Relaxed structures: U3Fe2PtGa3

In U3Fe2PtGa3, one Fe atom in 6 (next to 6 Ga and 3 U) was replaced by Cu or Au. All runs used one cell of 27 atoms, in which the atoms and the lattice relaxed.

U3Fe2PtGa3 (P3), spin-polarized, relaxed in PBEsol:
{"group": "P3", "cell": {"a": 6.559, "c": 4.009}, "sites": [["Fe", "1a", 0, 0, 0.5], ["Fe", "1c", "2/3", "1/3", 0.9999], ["Ga", "3d", 0.235, 0.2326, 0], ["Pt", "1b", "1/3", "2/3", 0], ["U", "3d", 0.4318, 0.0291, 0.5]]}

U3Fe2PtGa3 (P3), spin-polarized, relaxed in LDA (doubtful):
{"group": "P3", "cell": {"a": 6.486, "c": 3.978}, "sites": [["Fe", "1a", 0, 0, 0.5], ["Fe", "1c", "2/3", "1/3", 0.9999], ["Ga", "3d", 0.2342, 0.2328, 0], ["Pt", "1b", "1/3", "2/3", 0.0001], ["U", "3d", 0.4328, 0.0312, 0.5]]}

Cu substituting for Fe (next to 6 Ga and 3 U) in U3Fe2PtGa3 (P3), 1 in 6, spin-polarized, relaxed in PBEsol (doubtful):
{"group": "R3", "cell": {"a": 11.474, "c": 11.942}, "sites": [["Cu", "3a", 0, 0, 0.1648], ["Fe", "3a", 0, 0, 0.4983], ["Fe", "3a", 0, 0, 0.8359], ["Fe", "9b", 0.0017, 0.6673, 0.0003], ["Ga", "9b", 0.1546, 0.0787, 0.6695], ["Ga", "9b", 0.156, 0.0792, 0.3305], ["Ga", "9b", 0.1595, 0.0813, 0.9997], ["Pt", "9b", 0.0002, 0.3347, 0.0001], ["U", "9b", 0.0393, 0.5365, 0.833], ["U", "9b", 0.0578, 0.5408, 0.5012], ["U", "9b", 0.0587, 0.5427, 0.1661]]}

Cu substituting for Fe (next to 6 Ga and 3 U) in U3Fe2PtGa3 (P3), 1 in 6, spin-polarized, relaxed in LDA (doubtful):
{"group": "R3", "cell": {"a": 11.315, "c": 11.9}, "sites": [["Cu", "3a", 0, 0, 0.1639], ["Fe", "3a", 0, 0, 0.4979], ["Fe", "3a", 0, 0, 0.8367], ["Fe", "9b", 0.0021, 0.6687, 0.0008], ["Ga", "9b", 0.1542, 0.0783, 0.6711], ["Ga", "9b", 0.1551, 0.0773, 0.3278], ["Ga", "9b", 0.1596, 0.0808, 0.0004], ["Pt", "9b", 0.0025, 0.3336, 0.3335], ["U", "9b", 0.0331, 0.537, 0.832], ["U", "9b", 0.059, 0.5398, 0.5016], ["U", "9b", 0.061, 0.5486, 0.1667]]}

Au substituting for Fe (next to 6 Ga and 3 U) in U3Fe2PtGa3 (P3), 1 in 6, spin-polarized, relaxed in PBEsol (doubtful):
{"group": "R3", "cell": {"a": 11.513, "c": 12.043}, "sites": [["Au", "3a", 0, 0, 0.1634], ["Fe", "3a", 0, 0, 0.4994], ["Fe", "3a", 0, 0, 0.8351], ["Fe", "9b", 0.0004, 0.6683, 0.3332], ["Ga", "9b", 0.1546, 0.0791, 0.6712], ["Ga", "9b", 0.1588, 0.0809, 0.3355], ["Ga", "9b", 0.1633, 0.084, 0.9924], ["Pt", "9b", 0.0007, 0.3356, 0.0003], ["U", "9b", 0.0354, 0.5365, 0.8345], ["U", "9b", 0.0552, 0.5382, 0.4999], ["U", "9b", 0.0603, 0.5424, 0.1669]]}

Au substituting for Fe (next to 6 Ga and 3 U) in U3Fe2PtGa3 (P3), 1 in 6, spin-polarized, relaxed in LDA (doubtful):
{"group": "R3", "cell": {"a": 11.345, "c": 12.009}, "sites": [["Au", "3a", 0, 0, 0.1622], ["Fe", "3a", 0, 0, 0.4989], ["Fe", "3a", 0, 0, 0.8356], ["Fe", "9b", 0.0023, 0.6682, 0.0008], ["Ga", "9b", 0.1545, 0.079, 0.6731], ["Ga", "9b", 0.158, 0.0785, 0.3331], ["Ga", "9b", 0.1637, 0.0836, 0.9924], ["Pt", "9b", 0.0033, 0.3335, 0.3336], ["U", "9b", 0.0289, 0.5379, 0.8337], ["U", "9b", 0.0558, 0.5362, 0.5002], ["U", "9b", 0.0634, 0.5496, 0.1676]]}
